Relaxed structures: TiSn3S7Se

A uniaxial stress strained TiSn3S7Se along [1-100]. Positive strain is tensile. Indices refer to the conventional cell of the ordered crystal (P3m1). The atoms and the rest of the lattice relaxed, so that the only stress is the imposed one.

TiSn3S7Se (P3m1), -0.8% uniaxial strain along [1-100], relaxed in PBE+D3(BJ) (VASP):
{"group": "Cm", "cell": {"a": 6.217, "b": 3.624, "c": 23.386, "beta": 90.04}, "sites": [["S", "2a", 0.001, 0, 0.8769], ["S", "2a", 0.1652, 0.5, 0.497], ["S", "2a", 0.1657, 0.5, 0.0006], ["S", "2a", 0.1682, 0.5, 0.7487], ["S", "2a", 0.1689, 0.5, 0.2531], ["S", "2a", 0.333, 0, 0.6252], ["S", "2a", 0.3336, 0, 0.1288], ["Se", "2a", 0.003, 0, 0.3738], ["Sn", "2a", 0.3346, 0, 0.8129], ["Sn", "2a", 0.4991, 0.5, 0.5612], ["Sn", "2a", 0.4996, 0.5, 0.0647], ["Ti", "2a", 0.3283, 0, 0.3072]]}

TiSn3S7Se (P3m1), -1.6% uniaxial strain along [1-100], relaxed in PBE+D3(BJ) (VASP):
{"group": "Cm", "cell": {"a": 6.166, "b": 3.63, "c": 23.433, "beta": 90.01}, "sites": [["S", "2a", 0.0025, 0, 0.8771], ["S", "2a", 0.1614, 0.5, 0.4971], ["S", "2a", 0.1625, 0.5, 0.0005], ["S", "2a", 0.1708, 0.5, 0.7487], ["S", "2a", 0.1715, 0.5, 0.2527], ["S", "2a", 0.3301, 0, 0.6254], ["S", "2a", 0.331, 0, 0.1288], ["Se", "2a", 0.0014, 0, 0.3737], ["Sn", "2a", 0.3367, 0, 0.813], ["Sn", "2a", 0.4957, 0.5, 0.5613], ["Sn", "2a", 0.4968, 0.5, 0.0647], ["Ti", "2a", 0.3395, 0, 0.307]]}

TiSn3S7Se (P3m1), -2.4% uniaxial strain along [1-100], relaxed in PBE+D3(BJ) (VASP):
{"group": "Cm", "cell": {"a": 6.116, "b": 3.638, "c": 23.473, "beta": 90.05}, "sites": [["S", "2a", 0.0041, 0, 0.8772], ["S", "2a", 0.1583, 0.5, 0.497], ["S", "2a", 0.1599, 0.5, 0.0005], ["S", "2a", 0.1734, 0.5, 0.7488], ["S", "2a", 0.1742, 0.5, 0.2525], ["S", "2a", 0.3286, 0, 0.6254], ["S", "2a", 0.33, 0, 0.1289], ["Se", "2a", 0.0031, 0, 0.3737], ["Sn", "2a", 0.3388, 0, 0.8131], ["Sn", "2a", 0.4934, 0.5, 0.5613], ["Sn", "2a", 0.495, 0.5, 0.0647], ["Ti", "2a", 0.3414, 0, 0.3069]]}

TiSn3S7Se (P3m1), -2.4% uniaxial strain along [1-100], other dimensions held, relaxed in PBE+D3(BJ) (VASP):
{"group": "Cm", "cell": {"a": 6.116, "b": 3.618, "c": 23.323, "beta": 90.0}, "sites": [["S", "2a", 0.0029, 0, 0.1223], ["S", "2a", 0.1599, 0.5, 0.5034], ["S", "2a", 0.1608, 0.5, 0.0002], ["S", "2a", 0.1721, 0.5, 0.2518], ["S", "2a", 0.1736, 0.5, 0.7479], ["S", "2a", 0.3293, 0, 0.374], ["S", "2a", 0.33, 0, 0.8707], ["Se", "2a", 0.0028, 0, 0.6258], ["Sn", "2a", 0.3375, 0, 0.187], ["Sn", "2a", 0.4946, 0.5, 0.4386], ["Sn", "2a", 0.4954, 0.5, 0.9354], ["Ti", "2a", 0.3412, 0, 0.693]]}
